Relaxed structures from a DFT study of interstitial Cu in GeO2 (P3121)

They can include metastable forms and reference structures, such as a clean host or a free molecule. Learned potentials proposed many of the starting structures, and made any amorphous part.

A periodic cell (CuGe24O48, charge +1), relaxed in HSE06:
73
Lattice="-4.9875 -8.6387 0 -9.9751 0 0 0 0 -11.3487" pbc="T T T"
Ge -8.604 -6.32 -11.336
Ge -6.101 -1.971 -11.346
O -9.165 -4.758 -10.815
O -4.338 -4.834 -10.753
O -6.687 -0.424 -10.822
O -1.689 -0.372 -10.809
Cu -2.821 -3.758 -10.385
O -13.76 -7.404 -9.978
O -8.762 -7.391 -9.968
O -11.102 -2.987 -10.033
O -6.314 -3.034 -9.969
Ge -7.694 -0.027 -9.454
Ge -5.384 -4.356 -9.372
Ge -10.087 -4.326 -9.421
Ge -2.725 -0.03 -9.44
O -3.682 -1.414 -8.983
O -6.368 -5.673 -8.881
O -11.217 -5.548 -8.919
O -8.71 -1.33 -8.932
O -11.706 -8.195 -8.097
O -4.29 -3.924 -8.078
O -6.759 -8.275 -8.042
O -9.15 -3.901 -8.041
Ge -11.106 -6.658 -7.56
Ge -6.154 -6.741 -7.504
Ge -3.628 -2.394 -7.532
Ge -8.574 -2.343 -7.522
O -9.462 -6.877 -7.055
O -4.488 -6.908 -7.058
O -1.987 -2.655 -7.031
O -6.933 -2.575 -7.016
O -11.971 -6.026 -6.193
O -9.474 -1.699 -6.186
O -4.457 -1.69 -6.184
O -6.977 -6.077 -6.129
Ge -3.637 -6.264 -5.678
Ge -1.136 -1.964 -5.667
Ge -8.636 -6.262 -5.648
Ge -6.09 -1.926 -5.632
O -4.249 -4.725 -5.157
O -1.775 -0.426 -5.17
O -9.234 -4.718 -5.133
O -6.7 -0.379 -5.146
O -13.753 -7.335 -4.312
O -8.795 -7.345 -4.293
O -11.242 -2.998 -4.273
O -6.225 -2.995 -4.268
Ge -12.708 -8.618 -3.792
Ge -10.223 -4.307 -3.759
Ge -5.215 -4.319 -3.767
Ge -2.771 -0.008 -3.807
O -6.263 -5.608 -3.258
O -8.704 -1.327 -3.311
O -3.788 -1.31 -3.261
O -11.249 -5.609 -3.242
O -11.767 -8.207 -2.383
O -6.784 -8.241 -2.417
O -9.236 -3.896 -2.38
O -4.198 -3.924 -2.399
Ge -11.131 -6.676 -1.875
Ge -6.157 -6.705 -1.918
Ge -8.545 -2.37 -1.935
Ge -3.601 -2.37 -1.904
O -4.516 -6.973 -1.405
O -6.917 -2.619 -1.388
O -1.95 -2.57 -1.351
O -9.498 -6.93 -1.346
O -9.364 -1.649 -0.561
O -6.967 -6.083 -0.507
O -12.031 -6.03 -0.51
O -4.428 -1.817 -0.463
Ge -10.995 -1.842 -0.063
Ge -3.685 -6.383 -0.018

A periodic cell (CuGe24O48, net moment 1 μB), relaxed in HSE06:
73
Lattice="-4.9875 -8.6387 0 -9.9751 0 0 0 0 -11.3487" pbc="T T T"
Ge -8.584 -6.312 -11.336
O -4.343 -4.835 -10.756
O -9.105 -4.735 -10.808
O -6.708 -0.41 -10.834
O -1.687 -0.366 -10.804
Cu -2.775 -3.851 -10.338
O -13.792 -7.41 -9.969
O -8.77 -7.385 -9.971
O -11.085 -2.995 -10.027
O -6.347 -3.029 -9.986
Ge -7.71 -0.026 -9.456
Ge -10.044 -4.317 -9.415
Ge -5.409 -4.348 -9.378
Ge -2.733 -0.028 -9.438
O -3.709 -1.398 -8.972
O -6.4 -5.669 -8.876
O -11.188 -5.546 -8.936
O -8.722 -1.333 -8.921
O -11.708 -8.192 -8.104
O -4.324 -3.927 -8.064
O -6.754 -8.284 -8.038
O -9.118 -3.91 -8.017
Ge -11.098 -6.656 -7.574
Ge -6.159 -6.741 -7.502
Ge -3.636 -2.4 -7.535
Ge -8.559 -2.34 -7.508
O -9.455 -6.889 -7.058
O -4.486 -6.898 -7.059
O -1.986 -2.676 -7.042
O -6.913 -2.56 -7.01
O -11.965 -6.004 -6.211
O -9.471 -1.696 -6.176
O -4.436 -1.678 -6.168
O -6.972 -6.09 -6.108
Ge -3.63 -6.243 -5.685
Ge -1.142 -1.969 -5.679
Ge -8.638 -6.273 -5.644
Ge -6.072 -1.914 -5.622
O -1.791 -0.433 -5.185
O -9.237 -4.73 -5.125
O -4.234 -4.704 -5.149
O -6.695 -0.366 -5.145
O -8.823 -7.368 -4.299
O -13.744 -7.313 -4.314
O -11.246 -2.999 -4.278
O -6.232 -2.993 -4.264
Ge -12.709 -8.605 -3.793
Ge -10.228 -4.305 -3.754
Ge -5.216 -4.313 -3.759
Ge -2.792 -0.031 -3.817
O -6.265 -5.614 -3.27
O -8.717 -1.31 -3.318
O -3.8 -1.337 -3.265
O -11.268 -5.592 -3.224
O -6.791 -8.258 -2.438
O -11.748 -8.21 -2.391
O -9.223 -3.891 -2.388
O -4.211 -3.937 -2.375
Ge -11.133 -6.673 -1.865
Ge -6.155 -6.725 -1.938
Ge -8.544 -2.358 -1.94
Ge -3.599 -2.38 -1.887
O -4.514 -7.014 -1.422
O -6.906 -2.602 -1.412
O -1.938 -2.576 -1.36
O -9.492 -6.907 -1.347
O -9.36 -1.636 -0.563
O -6.943 -6.096 -0.514
O -12.041 -6.04 -0.499
O -4.429 -1.784 -0.463
Ge -10.996 -1.842 -0.059
Ge -3.707 -6.398 -0.021
Ge -6.104 -1.956 -0.005

A periodic cell (CuGe24O48, charge +3), relaxed in DD-RSH-CAM:
73
Lattice="-4.9875 -8.6387 0 -9.9751 0 0 0 0 -11.3487" pbc="T T T"
Ge -6.286 -1.9 -11.335
Ge -1.12 -1.839 -11.301
O -4.234 -4.72 -10.871
O -9.252 -4.67 -10.802
O -6.88 -0.397 -10.803
O -1.737 -0.357 -10.802
Cu -2.855 -3.692 -10.392
O -13.765 -7.273 -9.975
O -8.684 -7.2 -9.978
O -6.292 -2.987 -9.973
O -11.25 -3.013 -9.914
Ge -5.325 -4.27 -9.481
Ge -12.763 -8.568 -9.404
Ge -7.678 -8.464 -9.445
Ge -10.07 -4.341 -9.346
O -11.196 -5.524 -8.87
O -8.749 -1.241 -8.882
O -3.62 -1.179 -8.942
O -6.157 -5.494 -8.731
O -3.761 -3.72 -8.746
O -11.728 -8.124 -8.123
O -6.639 -8.119 -8.139
O -9.141 -3.807 -8.057
Ge -3.439 -2.262 -7.631
Ge -11.073 -6.657 -7.534
Ge -8.559 -2.28 -7.515
Ge -6.044 -6.678 -7.444
O -9.448 -6.907 -7.053
O -1.87 -2.566 -7.069
O -6.934 -2.548 -7.057
O -4.408 -6.858 -7.012
O -4.445 -1.985 -6.305
O -11.92 -6.029 -6.187
O -9.422 -1.716 -6.154
O -6.967 -6.143 -6.118
Ge -6.057 -2.022 -5.677
Ge -8.6 -6.386 -5.638
Ge -13.512 -6.318 -5.62
Ge -11.032 -1.992 -5.638
O -9.195 -4.875 -5.102
O -4.199 -4.828 -5.095
O -6.569 -0.495 -5.095
O -1.748 -0.517 -5.111
O -8.751 -7.506 -4.334
O -13.618 -7.436 -4.334
O -11.175 -3.091 -4.335
O -6.157 -3.069 -4.323
Ge -10.215 -4.411 -3.814
Ge -5.224 -4.403 -3.794
Ge -7.618 -0.066 -3.793
Ge -2.703 -0.081 -3.756
O -11.258 -5.651 -3.251
O -6.265 -5.661 -3.276
O -8.643 -1.36 -3.313
O -3.543 -1.459 -3.133
O -11.736 -8.226 -2.376
O -6.795 -8.229 -2.373
O -4.322 -3.98 -2.363
O -9.315 -3.93 -2.42
Ge -8.649 -2.425 -1.986
Ge -11.139 -6.693 -1.9
Ge -6.212 -6.689 -1.914
Ge -3.802 -2.467 -1.805
O -4.599 -6.952 -1.371
O -9.543 -6.859 -1.308
O -7.107 -2.637 -1.284
O -2.38 -2.914 -0.686
O -9.619 -1.731 -0.704
O -12.061 -6.016 -0.568
O -7.016 -6.002 -0.548
O -4.653 -1.764 -0.498
Ge -13.645 -6.407 -0.087
Ge -8.639 -6.188 -0.026

A periodic cell (CuGe24O48, charge +2, net moment 1 μB), relaxed in DD-RSH-CAM:
73
Lattice="-4.9875 -8.6387 0 -9.9751 0 0 0 0 -11.3487" pbc="T T T"
Ge -1.077 -1.85 -11.322
O -4.305 -4.857 -10.814
O -9.161 -4.706 -10.796
O -6.832 -0.44 -10.798
O -1.691 -0.372 -10.772
Cu -2.79 -3.813 -10.393
O -13.794 -7.381 -9.991
O -8.678 -7.265 -9.988
O -11.103 -3.023 -9.972
O -6.319 -3.044 -10.014
Ge -5.346 -4.315 -9.465
Ge -12.741 -8.62 -9.42
Ge -7.668 -8.524 -9.435
Ge -10.015 -4.309 -9.377
O -11.168 -5.491 -8.904
O -8.714 -1.286 -8.868
O -3.639 -1.209 -8.932
O -6.25 -5.523 -8.741
O -3.923 -3.739 -8.599
O -11.733 -8.103 -8.141
O -6.668 -8.146 -8.102
O -9.1 -3.853 -8.038
Ge -11.093 -6.622 -7.573
Ge -3.531 -2.312 -7.62
Ge -6.095 -6.677 -7.451
Ge -8.557 -2.314 -7.494
O -9.479 -6.879 -7.057
O -1.937 -2.59 -7.071
O -4.456 -6.835 -7.011
O -6.937 -2.544 -7.008
O -4.454 -1.896 -6.258
O -11.953 -5.999 -6.228
O -9.464 -1.739 -6.167
O -7 -6.131 -6.112
Ge -11.085 -1.996 -5.669
Ge -8.637 -6.355 -5.644
Ge -13.541 -6.278 -5.643
Ge -6.057 -1.986 -5.642
O -9.235 -4.852 -5.09
O -4.205 -4.785 -5.097
O -6.594 -0.457 -5.091
O -1.769 -0.505 -5.142
O -8.782 -7.48 -4.347
O -13.631 -7.39 -4.348
O -11.216 -3.074 -4.341
O -6.164 -3.042 -4.296
Ge -10.243 -4.373 -3.794
Ge -5.203 -4.359 -3.769
Ge -2.738 -0.07 -3.795
Ge -7.64 -0.02 -3.793
O -6.236 -5.634 -3.271
O -8.652 -1.326 -3.326
O -11.278 -5.609 -3.21
O -3.617 -1.414 -3.18
O -11.754 -8.192 -2.38
O -6.804 -8.225 -2.429
O -9.316 -3.881 -2.426
O -4.275 -3.94 -2.366
Ge -8.632 -2.383 -1.987
Ge -11.168 -6.666 -1.865
Ge -6.191 -6.707 -1.943
Ge -3.719 -2.421 -1.818
O -4.588 -7.008 -1.4
O -9.565 -6.852 -1.297
O -7.074 -2.622 -1.335
O -2.288 -2.794 -0.838
O -9.554 -1.671 -0.697
O -7.003 -6.057 -0.57
O -12.11 -6.035 -0.533
O -4.621 -1.775 -0.507
Ge -3.735 -6.443 -0.061
Ge -8.615 -6.237 -0.018
Ge -6.247 -1.944 -0.003

A periodic cell (CuGe24O48, charge +1), relaxed in DD-RSH-CAM:
73
Lattice="-4.9875 -8.6387 0 -9.9751 0 0 0 0 -11.3487" pbc="T T T"
Ge -8.616 -6.337 -11.333
Ge -6.11 -1.996 -11.347
O -9.152 -4.806 -10.774
O -6.686 -0.482 -10.791
O -1.672 -0.421 -10.773
O -4.331 -4.894 -10.713
Cu -2.81 -3.774 -10.385
O -11.052 -3.016 -10.071
O -13.722 -7.44 -10.015
O -8.715 -7.421 -10.001
O -6.278 -3.076 -10.01
Ge -7.671 -0.028 -9.456
Ge -5.368 -4.37 -9.385
Ge -10.066 -4.316 -9.424
Ge -2.7 -0.032 -9.441
O -3.631 -1.397 -8.963
O -11.183 -5.509 -8.897
O -8.665 -1.301 -8.894
O -6.336 -5.65 -8.844
O -6.76 -8.231 -8.066
O -11.698 -8.131 -8.144
O -4.274 -3.879 -8.145
O -9.146 -3.849 -8.074
Ge -11.117 -6.626 -7.573
Ge -6.17 -6.727 -7.498
Ge -3.641 -2.385 -7.545
Ge -8.585 -2.326 -7.517
O -4.535 -6.885 -7.024
O -9.51 -6.848 -7.027
O -6.98 -2.552 -6.975
O -2.035 -2.64 -7.001
O -7.025 -6.103 -6.153
O -12.019 -6.036 -6.24
O -9.526 -1.727 -6.218
O -4.502 -1.718 -6.228
Ge -3.646 -6.277 -5.681
Ge -1.155 -1.984 -5.669
Ge -8.653 -6.283 -5.647
Ge -6.097 -1.938 -5.633
O -9.237 -4.772 -5.095
O -4.247 -4.771 -5.126
O -1.787 -0.479 -5.143
O -6.69 -0.42 -5.112
O -13.706 -7.355 -4.347
O -8.764 -7.378 -4.327
O -11.204 -3.025 -4.305
O -6.174 -3.01 -4.295
Ge -12.684 -8.611 -3.792
Ge -10.206 -4.306 -3.755
Ge -5.191 -4.312 -3.766
Ge -2.756 -0.011 -3.806
O -8.66 -1.296 -3.287
O -11.217 -5.57 -3.194
O -6.218 -5.574 -3.222
O -3.741 -1.287 -3.216
O -6.776 -8.191 -2.46
O -11.769 -8.149 -2.412
O -4.188 -3.878 -2.429
O -9.23 -3.844 -2.414
Ge -6.168 -6.687 -1.922
Ge -11.154 -6.649 -1.864
Ge -3.602 -2.359 -1.892
Ge -8.55 -2.348 -1.941
O -4.565 -6.954 -1.369
O -6.955 -2.593 -1.367
O -9.558 -6.902 -1.298
O -1.994 -2.561 -1.286
O -9.401 -1.661 -0.598
O -7.015 -6.106 -0.544
O -12.083 -6.036 -0.534
O -4.466 -1.859 -0.482
Ge -10.99 -1.859 -0.051
Ge -3.704 -6.399 -0.014

A periodic cell (CuGe24O48, net moment 1 μB), relaxed in DD-RSH-CAM:
73
Lattice="-4.9875 -8.6387 0 -9.9751 0 0 0 0 -11.3487" pbc="T T T"
Ge -6.138 -1.966 -11.326
O -8.97 -4.803 -10.787
O -1.676 -0.469 -10.752
O -6.723 -0.438 -10.839
O -4.239 -4.736 -10.471
O -13.825 -7.393 -10.112
Cu -2.599 -3.976 -10.141
O -10.923 -3.037 -10.076
O -8.689 -7.42 -10.038
O -6.345 -2.998 -9.959
Ge -12.735 -8.561 -9.551
Ge -9.881 -4.299 -9.446
Ge -2.693 -0.024 -9.437
Ge -5.384 -4.254 -9.292
O -11.054 -5.445 -8.923
O -3.647 -1.345 -8.891
O -8.663 -1.228 -8.896
O -6.402 -5.528 -8.773
O -11.733 -8.052 -8.241
O -6.743 -8.182 -8.085
O -9.02 -3.801 -8.074
O -4.438 -3.774 -7.925
Ge -11.102 -6.594 -7.631
Ge -6.184 -6.67 -7.503
Ge -3.655 -2.321 -7.468
Ge -8.528 -2.245 -7.528
O -9.507 -6.854 -7.063
O -4.544 -6.828 -7.041
O -2.037 -2.652 -6.995
O -6.942 -2.469 -6.942
O -12.013 -5.989 -6.307
O -9.519 -1.703 -6.236
O -7.038 -6.156 -6.107
O -4.467 -1.628 -6.126
Ge -3.626 -6.241 -5.711
Ge -11.112 -1.993 -5.679
Ge -8.679 -6.333 -5.648
Ge -6.068 -1.918 -5.568
O -1.843 -0.517 -5.174
O -9.262 -4.827 -5.082
O -4.204 -4.749 -5.1
O -6.681 -0.407 -5.068
O -8.867 -7.471 -4.379
O -13.684 -7.342 -4.399
O -6.177 -3.055 -4.283
O -11.166 -3.023 -4.308
Ge -12.695 -8.583 -3.765
Ge -2.855 -0.097 -3.848
Ge -5.19 -4.358 -3.744
Ge -10.211 -4.328 -3.74
O -6.164 -5.677 -3.254
O -8.644 -1.31 -3.314
O -11.256 -5.548 -3.162
O -3.804 -1.386 -3.23
O -6.897 -8.274 -2.509
O -11.73 -8.146 -2.423
O -9.203 -3.851 -2.43
O -4.216 -3.921 -2.388
Ge -6.066 -6.863 -1.996
Ge -8.543 -2.344 -1.954
Ge -3.638 -2.399 -1.852
Ge -11.23 -6.624 -1.809
O -4.496 -7.428 -1.591
O -6.955 -2.582 -1.362
O -9.608 -6.853 -1.289
O -2.015 -2.583 -1.288
O -6.951 -6.241 -0.635
O -9.417 -1.69 -0.621
O -12.212 -6.044 -0.534
O -4.497 -1.829 -0.473
Ge -3.961 -6.34 -0.181
Ge -11.002 -1.894 -0.061
Ge -8.546 -6.362 -0.045

A periodic cell (CuGe24O48, charge +3), relaxed in HSE06:
73
Lattice="-4.9875 -8.6387 0 -9.9751 0 0 0 0 -11.3487" pbc="T T T"
Ge -8.547 -6.308 -11.338
O -4.225 -4.911 -10.788
O -6.742 -0.384 -10.8
O -1.68 -0.414 -10.789
O -8.995 -4.739 -10.73
Cu -2.474 -4.152 -10.714
O -11.04 -3.114 -10.066
O -13.891 -7.509 -10.006
O -8.754 -7.394 -9.984
O -6.278 -3.016 -10.031
Ge -5.4 -4.385 -9.55
Ge -7.758 -0.058 -9.423
Ge -2.711 -0.007 -9.448
Ge -9.929 -4.352 -9.338
O -11.209 -5.492 -8.971
O -6.339 -5.611 -8.856
O -8.706 -1.416 -8.918
O -3.692 -1.387 -8.907
O -4.095 -3.74 -8.357
O -6.748 -8.257 -8.051
O -11.8 -8.141 -8.087
O -9.098 -3.923 -7.913
Ge -11.153 -6.617 -7.581
Ge -6.164 -6.72 -7.481
Ge -8.509 -2.345 -7.454
Ge -3.509 -2.229 -7.394
O -9.506 -6.855 -7.096
O -4.479 -6.784 -7.101
O -1.899 -2.623 -6.973
O -6.847 -2.523 -7.005
O -11.996 -5.916 -6.237
O -7.023 -6.079 -6.133
O -9.39 -1.665 -6.129
O -4.422 -1.681 -6.071
Ge -8.684 -6.293 -5.658
Ge -3.635 -6.216 -5.67
Ge -11.014 -1.933 -5.585
Ge -6.09 -1.887 -5.569
O -4.296 -4.679 -5.181
O -1.754 -0.407 -5.174
O -9.256 -4.75 -5.111
O -6.656 -0.321 -5.103
O -8.854 -7.415 -4.332
O -13.751 -7.296 -4.324
O -11.194 -2.959 -4.2
O -6.259 -2.97 -4.226
Ge -12.708 -8.572 -3.778
Ge -5.263 -4.318 -3.769
Ge -2.791 -0.037 -3.825
Ge -10.218 -4.322 -3.736
O -6.305 -5.629 -3.297
O -3.711 -1.41 -3.273
O -8.712 -1.291 -3.34
O -11.306 -5.562 -3.188
O -6.85 -8.272 -2.406
O -4.28 -3.96 -2.36
O -9.241 -3.898 -2.353
O -11.802 -8.172 -2.332
Ge -6.184 -6.737 -1.977
Ge -8.553 -2.356 -1.988
Ge -11.135 -6.65 -1.854
Ge -3.674 -2.412 -1.877
O -4.529 -7.056 -1.51
O -6.94 -2.59 -1.403
O -9.502 -6.853 -1.327
O -2.149 -2.834 -1.007
O -9.416 -1.614 -0.639
O -6.898 -6.125 -0.501
O -12.095 -6.034 -0.464
O -4.476 -1.722 -0.487
Ge -13.73 -6.566 -0.079
Ge -10.98 -1.868 -0.035
Ge -6.141 -1.891 -0.041

A periodic cell (CuGe24O48, net moment 1 μB), relaxed in HSE06:
73
Lattice="-4.9875 -8.6387 0 -9.9751 0 0 0 0 -11.3487" pbc="T T T"
Ge -6.128 -1.937 -11.329
O -6.719 -0.38 -10.858
O -8.967 -4.751 -10.816
O -1.697 -0.428 -10.793
O -4.27 -4.674 -10.552
Cu -2.635 -3.928 -10.177
O -13.849 -7.371 -10.049
O -8.731 -7.389 -10.009
O -10.967 -3.014 -10.024
O -6.387 -2.955 -9.933
Ge -12.747 -8.577 -9.524
Ge -9.9 -4.319 -9.435
Ge -2.719 -0.025 -9.436
Ge -5.403 -4.24 -9.296
O -11.093 -5.496 -8.954
O -3.714 -1.352 -8.909
O -8.713 -1.275 -8.926
O -6.425 -5.56 -8.83
O -11.734 -8.131 -8.169
O -6.73 -8.233 -8.066
O -9.037 -3.864 -8.022
O -4.443 -3.826 -7.888
Ge -11.088 -6.631 -7.614
Ge -6.161 -6.685 -7.522
Ge -8.527 -2.271 -7.523
Ge -3.65 -2.34 -7.467
O -9.453 -6.883 -7.089
O -4.491 -6.845 -7.083
O -1.998 -2.663 -7.026
O -6.903 -2.495 -6.979
O -11.962 -5.977 -6.258
O -9.474 -1.675 -6.194
O -6.983 -6.12 -6.097
O -4.434 -1.611 -6.098
Ge -8.65 -6.306 -5.653
Ge -3.617 -6.229 -5.708
Ge -11.101 -1.975 -5.677
Ge -6.068 -1.907 -5.568
O -1.823 -0.461 -5.194
O -9.247 -4.768 -5.121
O -4.202 -4.703 -5.118
O -6.695 -0.366 -5.103
O -13.743 -7.326 -4.367
O -8.883 -7.431 -4.349
O -11.211 -3 -4.278
O -6.235 -3.042 -4.258
Ge -2.869 -0.098 -3.851
Ge -12.72 -8.587 -3.762
Ge -5.217 -4.36 -3.743
Ge -10.225 -4.33 -3.748
O -6.232 -5.691 -3.288
O -3.846 -1.417 -3.275
O -8.695 -1.331 -3.33
O -11.285 -5.589 -3.214
O -6.91 -8.326 -2.462
O -11.72 -8.201 -2.399
O -9.208 -3.903 -2.398
O -4.237 -3.971 -2.345
Ge -6.079 -6.872 -2.006
Ge -8.54 -2.367 -1.947
Ge -3.637 -2.411 -1.86
Ge -11.19 -6.648 -1.821
O -4.473 -7.386 -1.595
O -6.917 -2.606 -1.383
O -1.972 -2.602 -1.35
O -9.533 -6.878 -1.343
O -6.886 -6.208 -0.59
O -9.381 -1.681 -0.577
O -12.143 -6.033 -0.509
O -4.461 -1.768 -0.463
Ge -3.915 -6.338 -0.162
Ge -11.007 -1.889 -0.066
Ge -8.523 -6.341 -0.045
